Computed properties of YSc2Te4 (C2/m)

The starting structure is a calculated one from the Alexandria database (agm005883658).

r2SCAN: meta-GGA DFT (our DFT code), gave the structure
HSE06: hybrid DFT (our DFT code), at the r2SCAN geometry
PBEsol: plane-wave DFT (our DFT code), relaxed for itself
SevenNet-l3i5: machine-learned potential, relaxed for itself

Computing times, on virtual CPUs of a shared AMD EPYC server
Method | k-points | One run
r2SCAN (our DFT code) | 9×6×9 | 76 s on 2 CPUs
r2SCAN (VASP) | 9×6×9 | not given
PBEsol (our DFT code) | 9×6×9 | 84 s on 1 CPU
r2SCAN+SOC (our DFT code) | 9×6×9 | 90 s on 4 CPUs
OFR2 (VASP) | 9×6×9 | not given
HSE06 (our DFT code) | 9×6×9 | 48 s on 16 CPUs
HSE03 (our DFT code) | 9×6×9 | 80 s on 16 CPUs
SevenNet-l3i5 | n/a | under 1 s on 1 CPU
One run is the wall time to compute the 7-atom cell from scratch, at fixed geometry with those k-points, plus any analysis of its bands, orbitals and charges, which differs between methods.

HSE06 tends to make a metal's bands too wide and its moments too large, so a GGA is often nearer to measurement. The density of states is a broadened average over interpolated bands, and can be 20% or more from the value at the Fermi level itself.

The crystal is monoclinic (C2/m). Its primitive cell in POSCAR format:
YSc2Te4
1.0
0 4.2053 0
-3.2699 0 6.5047
7.9204 -2.1026 0.0045
Sc Y Te
2 1 4
Direct
0.2542 0.2728 0.5084
0.7458 0.7272 0.4916
0 0 0
0.126 0.463 0.252
0.874 0.537 0.748
0.3639 0.0279 0.7277
0.6361 0.9721 0.2723

Property | r2SCAN | HSE06 | PBEsol | SevenNet-l3i5
Formation energy (eV/atom) | −1.522 | n/a | −1.302 | −1.344
Volume per atom (Å³) | 30.96 | n/a | 29.45 | 31.07
Bulk modulus (GPa) | n/a | n/a | 46 | 41
Density of states at E_F (states/eV per atom) | 0.50 | 0.39 | 0.50 | n/a
Shear modulus (GPa) | n/a | n/a | 25 | 20
Debye temperature from elasticity (K) | n/a | n/a | 226 | 205
Highest phonon at Γ (cm⁻¹) | n/a | n/a | 254 | 230

It has no band gap in r2SCAN, and the states at the Fermi level are mainly Sc d and Y d. It has none in HSE06 or HSE03 either.

At 0 K, PBEsol finds no imaginary vibration at the zone centre.